Relaxed structures: Na3POS3

The amount of Se in Na3POS3 was varied, by putting it in place of one S atom (5-fold site) in cells of 64, 32 and 16 atoms. In each cell the atoms and the lattice relaxed.

Na3POS3 (Cmc21), relaxed in HSE06:
{"group": "Cmc2_1", "cell": {"a": 9.556, "b": 11.622, "c": 5.932}, "sites": [["Na", "4a", 0, 0.1305, 0.9988], ["Na", "8b", 0.2006, 0.3822, 0.9537], ["O", "4a", 0, 0.3025, 0.8181], ["P", "4a", 0, 0.2942, 0.5612], ["S", "4a", 0, 0.1217, 0.4739], ["S", "8b", 0.1777, 0.3676, 0.436]]}

Na3POS3 (Cmc21), relaxed in PBEsol:
{"group": "Cmc2_1", "cell": {"a": 9.489, "b": 11.542, "c": 5.891}, "sites": [["Na", "4a", 0, 0.1319, 0.0034], ["Na", "8b", 0.2025, 0.3839, 0.9508], ["O", "4a", 0, 0.3046, 0.8214], ["P", "4a", 0, 0.2938, 0.5611], ["S", "4a", 0, 0.1184, 0.4795], ["S", "8b", 0.1801, 0.3663, 0.4322]]}

Na3POS3 (Cmc21), relaxed in r2SCAN:
{"group": "Cmc2_1", "cell": {"a": 9.511, "b": 11.566, "c": 5.89}, "sites": [["Na", "4a", 0, 0.1294, 0.9978], ["Na", "8b", 0.202, 0.3824, 0.9517], ["O", "4a", 0, 0.3034, 0.8211], ["P", "4a", 0, 0.2942, 0.5621], ["S", "4a", 0, 0.1198, 0.477], ["S", "8b", 0.1792, 0.3674, 0.435]]}

Na3POS3 (Cmc21), relaxed in r2SCAN+D3(BJ):
{"group": "Cmc2_1", "cell": {"a": 9.42, "b": 11.442, "c": 5.832}, "sites": [["Na", "4a", 0, 0.1299, 0.0002], ["Na", "8b", 0.2031, 0.3835, 0.9506], ["O", "4a", 0, 0.3049, 0.8232], ["P", "4a", 0, 0.2944, 0.562], ["S", "4a", 0, 0.1181, 0.4793], ["S", "8b", 0.1808, 0.3675, 0.4328]]}

Se substituting for S (5-fold site) in Na3POS3 (Cmc21), 4.17% Se, relaxed in HSE06:
64
Lattice="-9.5704 0.0018 -5.9354 9.5704 0.0018 -5.9354 0 -11.6713 -5.9318" pbc="T T T"
Na 0.013 -10.143 -14.832
S -3.082 -10.128 -14.457
S 3.089 -10.117 -14.455
O -0.001 -8.141 -13.76
P 0 -8.24 -12.236
Na -4.785 -7.364 -11.856
Na 4.785 -7.444 -11.915
Na 0.012 -1.519 -11.858
S -0.003 -10.247 -11.721
Na -6.709 -10.275 -11.601
Na -2.861 -10.275 -11.601
Na 2.86 -10.309 -11.587
Na 6.711 -10.309 -11.587
Na -1.924 -4.452 -11.588
Na 1.864 -4.501 -11.594
S -1.693 -7.379 -11.49
S 1.702 -7.393 -11.495
O -4.785 -9.376 -10.797
O 4.785 -9.391 -10.785
O -0.01 -3.52 -10.783
P -4.785 -9.27 -9.273
P 4.785 -9.283 -9.261
P -0.007 -3.425 -9.258
Na -0.013 -10.144 -8.897
Na -4.785 -4.277 -8.889
S -4.785 -7.259 -8.776
Na 4.785 -4.346 -8.8
S 4.785 -7.278 -8.747
S 0.006 -1.418 -8.743
Na -7.651 -7.201 -8.623
Na -1.92 -7.201 -8.623
Na 1.921 -7.216 -8.632
Na 7.649 -7.216 -8.632
Na -2.854 -1.355 -8.634
Na 2.872 -1.373 -8.636
S -3.089 -10.118 -8.519
S 3.082 -10.13 -8.522
S -7.862 -4.272 -8.516
S -1.709 -4.272 -8.516
S 1.684 -4.289 -8.516
S 7.886 -4.289 -8.516
O 0.001 -8.143 -7.825
O -4.785 -2.25 -7.834
O 4.785 -2.3 -7.818
P 0 -8.242 -6.301
P 4.785 -2.393 -6.293
P -4.785 -2.327 -6.309
Na -0.012 -1.521 -5.922
S 0.003 -10.248 -5.785
Se -4.785 -4.485 -5.755
S 4.785 -4.402 -5.775
Na -1.864 -4.503 -5.659
Na 1.924 -4.454 -5.653
S -1.702 -7.395 -5.56
S 1.693 -7.381 -5.555
S -6.487 -1.492 -5.564
S -3.084 -1.492 -5.564
S 3.085 -1.544 -5.554
S 6.486 -1.544 -5.554
O 0.01 -3.522 -4.848
P 0.007 -3.427 -3.323
S -0.006 -1.42 -2.808
Na -2.872 -1.375 -2.7
Na 2.854 -1.357 -2.698

Se substituting for S (5-fold site) in Na3POS3 (Cmc21), 4.17% Se, relaxed in PBEsol:
64
Lattice="-9.5018 0.0009 -5.8941 9.5018 0.0009 -5.8941 0 -11.5863 -5.8923" pbc="T T T"
Na 0.011 -10.053 -14.757
S -3.037 -10.041 -14.333
S 3.044 -10.028 -14.334
O 0 -8.058 -13.685
P 0.001 -8.184 -12.152
Na 4.751 -7.422 -11.864
Na -4.751 -7.327 -11.81
Na 0.007 -1.523 -11.802
S -0.003 -10.21 -11.673
Na 2.819 -10.258 -11.491
Na 6.682 -10.258 -11.491
Na -6.68 -10.222 -11.502
Na -2.822 -10.222 -11.502
Na 1.867 -4.482 -11.494
Na -1.928 -4.442 -11.493
S 1.714 -7.354 -11.396
S -1.703 -7.34 -11.39
O 4.751 -9.359 -10.73
O -4.751 -9.33 -10.744
O -0.013 -3.515 -10.727
P -4.751 -9.196 -9.212
P 4.751 -9.216 -9.198
P -0.008 -3.394 -9.193
Na -0.011 -10.054 -8.863
Na -4.751 -4.232 -8.856
S -4.751 -7.167 -8.75
Na 4.751 -4.298 -8.773
S 4.751 -7.19 -8.731
S 0.007 -1.369 -8.713
Na 1.925 -7.143 -8.558
Na 7.577 -7.143 -8.558
Na -2.815 -1.328 -8.555
Na 2.834 -1.343 -8.557
Na -7.578 -7.125 -8.547
Na -1.924 -7.125 -8.547
S -3.044 -10.029 -8.44
S 3.037 -10.042 -8.439
S -7.783 -4.225 -8.431
S -1.719 -4.225 -8.431
S 1.696 -4.243 -8.438
S 7.806 -4.243 -8.438
O 0 -8.058 -7.791
O 4.751 -2.263 -7.782
O -4.751 -2.212 -7.798
P -0.001 -8.185 -6.258
P -4.751 -2.319 -6.263
P 4.751 -2.383 -6.249
Na -0.007 -1.524 -5.908
S 0.003 -10.211 -5.779
Se -4.751 -4.499 -5.753
S 4.751 -4.411 -5.765
Na -1.867 -4.483 -5.6
Na 1.928 -4.443 -5.599
S -1.714 -7.355 -5.501
S 1.703 -7.341 -5.495
S 3.04 -1.551 -5.493
S 6.462 -1.551 -5.493
S -6.464 -1.503 -5.501
S -3.038 -1.503 -5.501
O 0.013 -3.516 -4.832
P 0.008 -3.395 -3.298
S -0.007 -1.369 -2.818
Na -2.834 -1.344 -2.663
Na 2.815 -1.329 -2.661

Se substituting for S (5-fold site) in Na3POS3 (Cmc21), 4.17% Se, relaxed in r2SCAN:
64
Lattice="-9.5248 0.0015 -5.8956 9.5248 0.0015 -5.8956 0 -11.61 -5.8926" pbc="T T T"
Na 0.01 -10.103 -14.727
S -3.054 -10.075 -14.352
S 3.061 -10.062 -14.354
O 0 -8.088 -13.686
P 0.001 -8.197 -12.16
Na 4.762 -7.398 -11.827
Na -4.762 -7.312 -11.777
Na 0.007 -1.496 -11.773
S -0.003 -10.215 -11.659
Na 2.833 -10.259 -11.5
Na 6.692 -10.259 -11.5
Na -6.691 -10.222 -11.51
Na -2.834 -10.222 -11.51
Na 1.869 -4.473 -11.505
Na -1.927 -4.432 -11.501
S 1.707 -7.355 -11.413
S -1.699 -7.342 -11.408
O 4.762 -9.36 -10.73
O -4.762 -9.333 -10.743
O -0.011 -3.508 -10.728
P -4.762 -9.218 -9.218
P 4.762 -9.238 -9.204
P -0.007 -3.405 -9.202
Na -0.01 -10.105 -8.831
Na -4.762 -4.271 -8.825
S -4.762 -7.199 -8.733
S 4.762 -7.221 -8.713
Na 4.762 -4.337 -8.74
S 0.006 -1.387 -8.701
Na -7.602 -7.16 -8.556
Na -1.923 -7.16 -8.556
Na 1.924 -7.175 -8.565
Na 7.601 -7.175 -8.565
Na 2.846 -1.364 -8.566
Na -2.827 -1.349 -8.564
S -3.061 -10.063 -8.458
S 3.054 -10.076 -8.456
S 1.691 -4.264 -8.455
S 7.834 -4.264 -8.455
S -7.812 -4.247 -8.452
S -1.713 -4.247 -8.452
O 0 -8.09 -7.79
O 4.762 -2.283 -7.782
O -4.762 -2.232 -7.798
P -0.001 -8.199 -6.264
P 4.762 -2.384 -6.256
P -4.762 -2.316 -6.271
Na -0.007 -1.498 -5.878
S 0.003 -10.216 -5.764
Se -4.762 -4.486 -5.73
S 4.762 -4.404 -5.75
Na -1.869 -4.475 -5.61
Na 1.927 -4.434 -5.605
S -1.707 -7.356 -5.517
S 1.699 -7.344 -5.513
S -6.47 -1.488 -5.521
S -3.054 -1.488 -5.521
S 3.057 -1.54 -5.511
S 6.468 -1.54 -5.511
O 0.011 -3.51 -4.833
P 0.007 -3.406 -3.306
S -0.006 -1.389 -2.805
Na -2.846 -1.366 -2.67
Na 2.827 -1.35 -2.668

Se substituting for S (5-fold site) in Na3POS3 (Cmc21), 8.33% Se, relaxed in HSE06:
32
Lattice="-9.5843 0 0 4.7922 -5.8648 5.9417 4.7922 5.8583 5.9355" pbc="T T T"
P -4.792 2.399 2.613
Na 0 1.565 2.977
S 0 -1.431 3.1
Na -6.71 -1.388 3.236
Na -2.875 -1.388 3.236
S -6.492 1.546 3.354
S -3.093 1.546 3.354
O 0 3.597 4.03
O -4.792 -2.32 4.055
P -4.792 -2.42 5.579
P 0 3.522 5.555
Na 0 -1.615 5.902
Na 4.792 4.316 5.951
S 4.792 -4.43 6.092
Se 0 1.362 6.11
Na -1.926 -4.476 6.226
Na 1.926 -4.476 6.226
Na -2.916 1.336 6.207
Na 2.916 1.336 6.207
S -3.093 -1.569 6.321
S 3.093 -1.569 6.321
S -1.702 4.356 6.298
S 1.702 4.356 6.298
O 0 -3.566 7.03
O 4.792 2.307 7.017
P 4.792 2.417 8.541
Na 0 1.492 9.006
S 0 -1.459 9.069
Na 2.858 -1.362 9.176
Na 6.726 -1.362 9.176
S 3.096 1.568 9.292
S 6.488 1.568 9.292

Se substituting for S (5-fold site) in Na3POS3 (Cmc21), 8.33% Se, relaxed in PBEsol:
32
Lattice="-9.5157 0 0 4.7579 -5.8186 5.8994 4.7579 5.8143 5.8953" pbc="T T T"
P -4.758 2.382 2.596
Na 0 1.568 2.928
S 0 -1.377 3.052
Na -6.68 -1.353 3.234
Na -2.836 -1.353 3.234
S -6.469 1.551 3.358
S -3.047 1.551 3.358
O -4.758 -2.279 4.008
O 0 3.593 3.984
P -4.758 -2.405 5.541
P 0 3.488 5.518
Na 0 -1.629 5.835
Na -4.758 4.274 5.875
S 4.758 -4.434 6.019
Se 0 1.307 6.03
Na -1.933 -4.463 6.198
Na 1.933 -4.463 6.198
Na -2.878 1.313 6.185
Na 2.878 1.313 6.185
S -3.048 -1.57 6.298
S 3.048 -1.57 6.298
S -1.714 4.303 6.279
S 1.714 4.303 6.279
O 4.758 2.277 6.95
O 0 -3.573 6.962
P 4.758 2.411 8.484
Na 0 1.501 8.909
S 0 -1.407 8.96
Na 2.82 -1.331 9.127
Na 6.695 -1.331 9.127
S 3.051 1.574 9.249
S 6.464 1.574 9.249

Se substituting for S (5-fold site) in Na3POS3 (Cmc21), 8.33% Se, relaxed in r2SCAN:
32
Lattice="-9.5401 0 0 4.77 -5.8316 5.9029 4.77 5.8253 5.8968" pbc="T T T"
P -4.77 2.383 2.591
Na 0 1.539 2.962
S 0 -1.398 3.069
Na -6.691 -1.377 3.228
Na -2.849 -1.377 3.228
S -6.476 1.54 3.341
S -3.064 1.54 3.341
O -4.77 -2.302 4.012
O 0 3.583 3.987
P -4.77 -2.409 5.538
P 0 3.501 5.514
Na 0 -1.596 5.875
Na 4.77 4.311 5.912
S 4.77 -4.429 6.04
Se 0 1.329 6.056
Na -1.932 -4.453 6.194
Na 1.932 -4.453 6.194
Na -2.889 1.332 6.18
Na 2.889 1.332 6.18
S -3.066 -1.562 6.284
S 3.066 -1.562 6.284
S -1.708 4.328 6.264
S 1.708 4.328 6.264
O 0 -3.563 6.968
O 4.77 2.294 6.954
P 4.77 2.409 8.48
Na 0 1.47 8.946
S 0 -1.428 8.984
Na 2.833 -1.354 9.125
Na 6.707 -1.354 9.125
S 3.068 1.561 9.234
S 6.472 1.561 9.234

Se substituting for S (5-fold site) in Na3POS3 (Cmc21), 16.7% Se, relaxed in HSE06:
16
Lattice="0 -0.0045 5.9481 4.806 -5.9093 0.0044 4.806 5.9093 -0.0044" pbc="T T T"
Se 4.806 -4.528 0.176
Na 2.922 1.358 0.277
Na 6.69 1.358 0.277
S 3.103 -1.529 0.365
S 6.509 -1.529 0.365
O 4.806 2.316 1.09
P 4.806 2.427 2.615
Na 4.806 -4.36 3.067
S 4.806 4.438 3.107
Na 2.871 -1.377 3.235
Na 6.741 -1.377 3.235
S 3.109 1.577 3.364
S 6.503 1.577 3.364
O 4.806 -2.29 4.046
P 4.806 -2.368 5.571
Na 4.806 4.275 5.919

Se substituting for S (5-fold site) in Na3POS3 (Cmc21), 16.7% Se, relaxed in PBEsol:
16
Lattice="0 -0.0018 5.9076 4.7715 -5.859 0.0016 4.7715 5.859 -0.0016" pbc="T T T"
Se 4.772 -4.537 0.14
Na 2.882 1.331 0.296
Na 6.662 1.331 0.296
S 3.057 -1.536 0.385
S 6.486 -1.536 0.385
O 4.772 2.272 1.066
P 4.772 2.416 2.599
Na 4.772 -4.306 3.012
S 4.772 4.447 3.047
Na 2.833 -1.341 3.231
Na 6.71 -1.341 3.231
S 3.063 1.585 3.368
S 6.48 1.585 3.368
O 4.772 -2.247 3.999
P 4.772 -2.353 5.534
Na 4.772 4.218 5.842

Se substituting for S (5-fold site) in Na3POS3 (Cmc21), 16.7% Se, relaxed in r2SCAN:
16
Lattice="0 -0.0054 5.9109 4.7847 -5.8727 0.0053 4.7847 5.8727 -0.0053" pbc="T T T"
Se 4.785 -4.527 0.166
Na 2.894 1.355 0.286
Na 6.675 1.355 0.286
S 3.076 -1.522 0.367
S 6.494 -1.522 0.367
O 4.785 2.294 1.066
P 4.785 2.415 2.593
Na 4.785 -4.354 3.051
S 4.785 4.435 3.07
Na 2.848 -1.368 3.225
Na 6.722 -1.368 3.225
S 3.081 1.57 3.348
S 6.488 1.57 3.348
O 4.785 -2.275 4.004
P 4.785 -2.356 5.532
Na 4.785 4.262 5.885

Se substituting for S (5-fold site) in Na3POS3 (Cmc21), 16.7% Se, relaxed in r2SCAN+D3(BJ):
16
Lattice="0 -0.0036 5.8555 4.7375 -5.8047 0.0034 4.7375 5.8047 -0.0034" pbc="T T T"
Se 4.738 -4.498 0.152
Na 2.854 1.33 0.292
Na 6.621 1.33 0.292
S 3.029 -1.507 0.377
S 6.446 -1.507 0.377
O 4.738 2.25 1.047
P 4.738 2.387 2.571
Na 4.738 -4.297 3.005
S 4.738 4.408 3.025
Na 2.81 -1.335 3.202
Na 6.665 -1.335 3.202
S 3.035 1.553 3.331
S 6.44 1.553 3.331
O 4.738 -2.231 3.955
P 4.738 -2.328 5.481
Na 4.738 4.204 5.811
